Relaxed structures: LuWO4

Hydrostatic pressure was applied to LuWO4. The atoms and the lattice relaxed at each pressure.

LuWO4 (P2/c), relaxed in r2SCAN+SOC (our DFT code):
{"group": "P2/c", "cell": {"a": 5.045, "b": 5.493, "c": 5.146, "beta": 97.82}, "sites": [["Lu", "2e", 0, 0.2297, 0.75], ["O", "4g", 0.2379, 0.0897, 0.1145], ["O", "4g", 0.2758, 0.4269, 0.5095], ["W", "2f", 0.5, 0.3085, 0.25]]}

LuWO4 (P2/c), relaxed in HSEsol (our DFT code):
{"group": "P2/c", "cell": {"a": 5.024, "b": 5.469, "c": 5.09, "beta": 98.19}, "sites": [["Lu", "2e", 0, 0.2303, 0.75], ["O", "4g", 0.2361, 0.0903, 0.1188], ["O", "4g", 0.2784, 0.4278, 0.5104], ["W", "2f", 0.5, 0.3084, 0.25]]}

LuWO4 (P2/c), at 5 GPa, relaxed in r2SCAN (our DFT code):
{"group": "P2/c", "cell": {"a": 5.017, "b": 5.408, "c": 5.113, "beta": 98.18}, "sites": [["Lu", "2e", 0, 0.2355, 0.75], ["O", "4g", 0.2383, 0.0828, 0.1125], ["O", "4g", 0.2723, 0.4309, 0.5029], ["W", "2f", 0.5, 0.3044, 0.25]]}

LuWO4 (P2/c), at 5 GPa, relaxed in PBEsol (our DFT code):
{"group": "P2/c", "cell": {"a": 4.996, "b": 5.386, "c": 5.103, "beta": 98.4}, "sites": [["Lu", "2e", 0, 0.2352, 0.75], ["O", "4g", 0.2383, 0.0805, 0.1123], ["O", "4g", 0.2722, 0.4322, 0.5035], ["W", "2f", 0.5, 0.3053, 0.25]]}

LuWO4 (P2/c), at 5 GPa, relaxed in BEEF-vdW (VASP):
{"group": "P2/c", "cell": {"a": 5.064, "b": 5.49, "c": 5.189, "beta": 97.71}, "sites": [["Lu", "2e", 0, 0.2322, 0.75], ["O", "4g", 0.2392, 0.0856, 0.1113], ["O", "4g", 0.2732, 0.4289, 0.5062], ["W", "2f", 0.5, 0.3065, 0.25]]}

LuWO4 (P2/c), at 5 GPa, relaxed in r2SCAN+SOC (our DFT code):
{"group": "P2/c", "cell": {"a": 5.014, "b": 5.399, "c": 5.118, "beta": 98.07}, "sites": [["Lu", "2e", 0, 0.2354, 0.75], ["O", "4g", 0.2388, 0.0824, 0.1115], ["O", "4g", 0.2716, 0.4313, 0.502], ["W", "2f", 0.5, 0.3043, 0.25]]}

LuWO4 (P2/c), at 5 GPa, relaxed in HSE06 (our DFT code):
{"group": "P2/c", "cell": {"a": 5.025, "b": 5.439, "c": 5.101, "beta": 98.15}, "sites": [["Lu", "2e", 0, 0.233, 0.75], ["O", "4g", 0.2372, 0.0873, 0.1161], ["O", "4g", 0.2761, 0.4294, 0.5064], ["W", "2f", 0.5, 0.3064, 0.25]]}

LuWO4 (P2/c), at 5 GPa, relaxed in HSEsol (our DFT code):
{"group": "P2/c", "cell": {"a": 4.997, "b": 5.38, "c": 5.061, "beta": 98.4}, "sites": [["Lu", "2e", 0, 0.2357, 0.75], ["O", "4g", 0.2364, 0.0839, 0.1159], ["O", "4g", 0.275, 0.4313, 0.5044], ["W", "2f", 0.5, 0.3044, 0.25]]}

LuWO4 (P2/c), at 10 GPa, relaxed in r2SCAN (our DFT code):
{"group": "P2/c", "cell": {"a": 4.987, "b": 5.338, "c": 5.084, "beta": 98.23}, "sites": [["Lu", "2e", 0, 0.2386, 0.75], ["O", "4g", 0.2393, 0.0774, 0.1096], ["O", "4g", 0.2697, 0.4336, 0.4986], ["W", "2f", 0.5, 0.3015, 0.25]]}

LuWO4 (P2/c), at 10 GPa, relaxed in PBEsol (our DFT code):
{"group": "P2/c", "cell": {"a": 4.964, "b": 5.316, "c": 5.072, "beta": 98.44}, "sites": [["Lu", "2e", 0, 0.2385, 0.75], ["O", "4g", 0.2396, 0.0747, 0.1091], ["O", "4g", 0.2694, 0.4351, 0.4991], ["W", "2f", 0.5, 0.3023, 0.25]]}

LuWO4 (P2/c), at 10 GPa, relaxed in BEEF-vdW (VASP):
{"group": "P2/c", "cell": {"a": 5.031, "b": 5.4, "c": 5.157, "beta": 97.89}, "sites": [["Lu", "2e", 0, 0.2372, 0.75], ["O", "4g", 0.2403, 0.0784, 0.1081], ["O", "4g", 0.2695, 0.4332, 0.4993], ["W", "2f", 0.5, 0.3024, 0.25]]}

LuWO4 (P2/c), at 10 GPa, relaxed in r2SCAN+SOC (our DFT code):
{"group": "P2/c", "cell": {"a": 4.984, "b": 5.329, "c": 5.089, "beta": 98.11}, "sites": [["Lu", "2e", 0, 0.2384, 0.75], ["O", "4g", 0.2399, 0.077, 0.1086], ["O", "4g", 0.269, 0.434, 0.4977], ["W", "2f", 0.5, 0.3015, 0.25]]}

LuWO4 (P2/c), at 10 GPa, relaxed in HSE06 (our DFT code):
{"group": "P2/c", "cell": {"a": 4.997, "b": 5.361, "c": 5.074, "beta": 98.29}, "sites": [["Lu", "2e", 0, 0.2372, 0.75], ["O", "4g", 0.2377, 0.0819, 0.1134], ["O", "4g", 0.2732, 0.4322, 0.5016], ["W", "2f", 0.5, 0.3032, 0.25]]}

LuWO4 (P2/c), at 10 GPa, relaxed in HSEsol (our DFT code):
{"group": "P2/c", "cell": {"a": 4.968, "b": 5.313, "c": 5.034, "beta": 98.46}, "sites": [["Lu", "2e", 0, 0.2387, 0.75], ["O", "4g", 0.2372, 0.0791, 0.1132], ["O", "4g", 0.2725, 0.4335, 0.5006], ["W", "2f", 0.5, 0.3019, 0.25]]}

LuWO4 (P2/c), at 15 GPa, relaxed in r2SCAN (our DFT code):
{"group": "P2/c", "cell": {"a": 4.957, "b": 5.281, "c": 5.056, "beta": 98.19}, "sites": [["Lu", "2e", 0, 0.2407, 0.75], ["O", "4g", 0.2405, 0.0728, 0.1067], ["O", "4g", 0.2677, 0.4355, 0.4956], ["W", "2f", 0.5, 0.2991, 0.25]]}

LuWO4 (P2/c), at 15 GPa, relaxed in PBEsol (our DFT code):
{"group": "P2/c", "cell": {"a": 4.934, "b": 5.258, "c": 5.043, "beta": 98.37}, "sites": [["Lu", "2e", 0, 0.2406, 0.75], ["O", "4g", 0.2411, 0.0698, 0.1057], ["O", "4g", 0.2674, 0.4373, 0.496], ["W", "2f", 0.5, 0.2997, 0.25]]}

LuWO4 (P2/c), at 15 GPa, relaxed in BEEF-vdW (VASP):
{"group": "P2/c", "cell": {"a": 4.999, "b": 5.335, "c": 5.125, "beta": 97.89}, "sites": [["Lu", "2e", 0, 0.2396, 0.75], ["O", "4g", 0.2416, 0.0731, 0.1051], ["O", "4g", 0.2671, 0.4358, 0.4956], ["W", "2f", 0.5, 0.2997, 0.25]]}

LuWO4 (P2/c), at 15 GPa, relaxed in r2SCAN+SOC (our DFT code):
{"group": "P2/c", "cell": {"a": 4.954, "b": 5.272, "c": 5.06, "beta": 98.07}, "sites": [["Lu", "2e", 0, 0.2405, 0.75], ["O", "4g", 0.241, 0.0724, 0.1057], ["O", "4g", 0.267, 0.436, 0.4947], ["W", "2f", 0.5, 0.2991, 0.25]]}

LuWO4 (P2/c), at 15 GPa, relaxed in HSE06 (our DFT code):
{"group": "P2/c", "cell": {"a": 4.969, "b": 5.299, "c": 5.046, "beta": 98.31}, "sites": [["Lu", "2e", 0, 0.2397, 0.75], ["O", "4g", 0.2385, 0.0774, 0.1107], ["O", "4g", 0.2712, 0.434, 0.4985], ["W", "2f", 0.5, 0.3008, 0.25]]}

LuWO4 (P2/c), at 15 GPa, relaxed in HSEsol (our DFT code):
{"group": "P2/c", "cell": {"a": 4.941, "b": 5.257, "c": 5.008, "beta": 98.45}, "sites": [["Lu", "2e", 0, 0.2409, 0.75], ["O", "4g", 0.238, 0.0749, 0.1104], ["O", "4g", 0.2707, 0.4351, 0.498], ["W", "2f", 0.5, 0.2996, 0.25]]}

LuWO4 (P2/c), at 20 GPa, relaxed in r2SCAN (our DFT code):
{"group": "P2/c", "cell": {"a": 4.93, "b": 5.231, "c": 5.029, "beta": 98.11}, "sites": [["Lu", "2e", 0, 0.2422, 0.75], ["O", "4g", 0.2418, 0.0686, 0.1035], ["O", "4g", 0.2661, 0.4373, 0.4932], ["W", "2f", 0.5, 0.297, 0.25]]}

LuWO4 (P2/c), at 20 GPa, relaxed in PBEsol (our DFT code):
{"group": "P2/c", "cell": {"a": 4.904, "b": 5.207, "c": 5.016, "beta": 98.22}, "sites": [["Lu", "2e", 0, 0.2421, 0.75], ["O", "4g", 0.2428, 0.0651, 0.1018], ["O", "4g", 0.2657, 0.4394, 0.4934], ["W", "2f", 0.5, 0.2973, 0.25]]}

LuWO4 (P2/c), at 20 GPa, relaxed in BEEF-vdW (VASP):
{"group": "P2/c", "cell": {"a": 4.969, "b": 5.28, "c": 5.093, "beta": 97.84}, "sites": [["Lu", "2e", 0, 0.2414, 0.75], ["O", "4g", 0.243, 0.0684, 0.1019], ["O", "4g", 0.2654, 0.438, 0.4928], ["W", "2f", 0.5, 0.2973, 0.25]]}

LuWO4 (P2/c), at 20 GPa, relaxed in r2SCAN+SOC (our DFT code):
{"group": "P2/c", "cell": {"a": 4.926, "b": 5.223, "c": 5.033, "beta": 97.98}, "sites": [["Lu", "2e", 0, 0.2419, 0.75], ["O", "4g", 0.2424, 0.0682, 0.1025], ["O", "4g", 0.2655, 0.4378, 0.4923], ["W", "2f", 0.5, 0.2969, 0.25]]}

LuWO4 (P2/c), at 20 GPa, relaxed in HSE06 (our DFT code):
{"group": "P2/c", "cell": {"a": 4.943, "b": 5.247, "c": 5.02, "beta": 98.27}, "sites": [["Lu", "2e", 0, 0.2415, 0.75], ["O", "4g", 0.2394, 0.0734, 0.1079], ["O", "4g", 0.2696, 0.4355, 0.4961], ["W", "2f", 0.5, 0.2986, 0.25]]}

LuWO4 (P2/c), at 20 GPa, relaxed in HSEsol (our DFT code):
{"group": "P2/c", "cell": {"a": 4.915, "b": 5.207, "c": 4.982, "beta": 98.38}, "sites": [["Lu", "2e", 0, 0.2426, 0.75], ["O", "4g", 0.2391, 0.071, 0.1073], ["O", "4g", 0.2692, 0.4364, 0.4959], ["W", "2f", 0.5, 0.2975, 0.25]]}
